NbWS2Se2 (C2/m)

The starting structure is that of WSe2 (P6_3/mmc), with 1/2 of the W replaced by Nb and 1/2 of the Se replaced by S in one ordered arrangement.

Method
r2SCAN+D3(BJ): meta-GGA DFT (our DFT code), gave the structure
HSE06+D3(BJ): hybrid DFT (our DFT code), at the r2SCAN+D3(BJ) geometry
rVV10: plane-wave DFT (our DFT code), relaxed for itself

Computing times, on virtual CPUs of a shared Intel Xeon server
Method | k-points | One run
r2SCAN+D3(BJ) (our DFT code) | 9×5×9 | 2.5 min on 2 CPUs
r2SCAN+D3(BJ) (GPAW) | 9×5×9 | not given
rVV10 (our DFT code) | 9×5×9 | 2.6 min on 2 CPUs
mTASK (VASP) | 9×5×9 | not given
r2SCAN+SOC (our DFT code) | 9×5×9 | 3.1 min on 6 CPUs
HSE06+D3(BJ) (our DFT code) | 9×5×9 | 1.7 min on 16 CPUs
PBEsol+DMFT (w2dynamics) | 10×6×10 | not given
One run is the wall time to compute the 12-atom cell from scratch, at fixed geometry with those k-points, plus any analysis of its bands, orbitals and charges, which differs between methods. DMFT's k-points and times are for primitive cells, which can have fewer atoms, and one run covers its bands and all the iterations of its loop.

The formation energy's elemental references include the S8 molecule. HSE06+D3(BJ) tends to make a metal's bands too wide and its moments too large, so a GGA is often nearer to measurement. The density of states is a broadened average over interpolated bands, and can be 20% or more from the value at the Fermi level itself. The k-mesh alone can make changes of about 3% in the density of states, so its trend here is hardly resolved.

Structure
Monoclinic, C2/m (No. 12), with a = 25.833 Å, b = 3.318 Å, c = 5.741 Å, β = 101.2°
S 4i (0.3174, 0, 0.652), 4i (0.0644, 0, 0.735)
Se 4i (0.5581, 0, 0.239), 4i (0.8072, 0, 0.153)
Nb 4i (0.3754, 0, 0.048)
W 4i (0.1243, 0, 0.465)

Properties
Property | Method and value
Formation energy (eV/atom) | r2SCAN+D3(BJ) gives −0.960, rVV10 gives −0.823
Volume per atom (Å³) | r2SCAN+D3(BJ) gives 20.11, rVV10 gives 20.86
Bulk modulus (GPa) | rVV10 gives 50
Density of states within 0.4 eV of E_F (states/eV per atom) | r2SCAN+D3(BJ) gives 0.46, HSE06+D3(BJ) gives 0.34, rVV10 gives 0.54
Shear modulus (GPa) | rVV10 gives 25
Highest phonon at Γ (cm⁻¹) | rVV10 gives 367

It has no band gap in r2SCAN+D3(BJ), and the states at the Fermi level are mainly Nb d and W d. It has none in HSE06+D3(BJ) either. Dynamical mean-field theory (PBEsol+DMFT in w2dynamics; U = 3 eV and J = 0.48 eV on Nb d; a static U of 3 eV on S p and 3 eV on Se p) describes the paramagnet at 600 K. Such results depend on U and J, and some true Mott insulators stay metals. The paramagnet is a Fermi liquid. It has a mass enhancement of 1.1 and no large unscreened d moment.

Stability
At 0 K, rVV10 finds no imaginary vibration at the zone centre.